Tetragonal Ti4Cr4C3N from first principles

Ti4Cr4C3N was derived from TiCrN (P4/nmm) by replacing 75% of the N by C in an ordered pattern.

Method
The geometry is from r2SCAN (500 eV cutoff) under symmetry constraints. Values from PBEsol and the machine-learned potential MACE-MPA-0 follow a separate relaxation.

Computing times, on virtual CPUs of a shared AMD EPYC server
Method | k-points | One run
r2SCAN | 7×7×7 | 59 s on 1 CPU
PBEsol | 7×7×7 | 46 s on 1 CPU
r2SCAN+rVV10 | 7×7×7 | 58 s on 1 CPU
MACE-MPA-0 | n/a | under 1 s on 1 CPU
One run is the wall time to compute the 12-atom cell from scratch, at fixed geometry with those k-points, plus any analysis of its bands, orbitals and charges, which differs between methods.

The properties listed below are for a state with no moment on Cr. The formation energy's elemental references include diamond-cubic C. The density of states is a broadened average over interpolated bands, and can be 20% or more from the value at the Fermi level itself.

Structure
data_Ti4Cr4C3N
_symmetry_space_group_name_H-M 'I4mm'
_symmetry_Int_Tables_number 107
_cell_length_a 4.273
_cell_length_b 4.273
_cell_length_c 14.042
_cell_angle_alpha 90
_cell_angle_beta 90
_cell_angle_gamma 90
loop_
_atom_site_label
_atom_site_fract_x
_atom_site_fract_y
_atom_site_fract_z
C1 0 0.5 0.4239
C2 0 0 0.5766
N1 0 0 0.0743
Ti1 0 0.5 0.0743
Ti2 0 0 0.4256
Ti3 0 0 0.9282
Cr1 0 0.5 0.2873
Cr2 0 0 0.7128
Cr3 0 0 0.2114

Properties
Formation energy (eV/atom): r2SCAN gives −0.750, PBEsol gives −0.787, MACE-MPA-0 gives −0.742
Volume per atom (Å³): r2SCAN gives 10.68, PBEsol gives 10.48, MACE-MPA-0 gives 10.81
Bulk modulus (GPa): PBEsol gives 259, MACE-MPA-0 gives 252
Density of states within 0.4 eV of E_F (states/eV per atom): r2SCAN gives 0.39, PBEsol gives 0.41

It has no band gap in r2SCAN, and the states at the Fermi level are mainly Cr d and Ti d.

Stability
At 0 K, r2SCAN finds no imaginary vibration at the zone centre. Its r2SCAN energy of mixing from TiCrN and TiCrC in the P4/nmm structure is −6 meV/atom.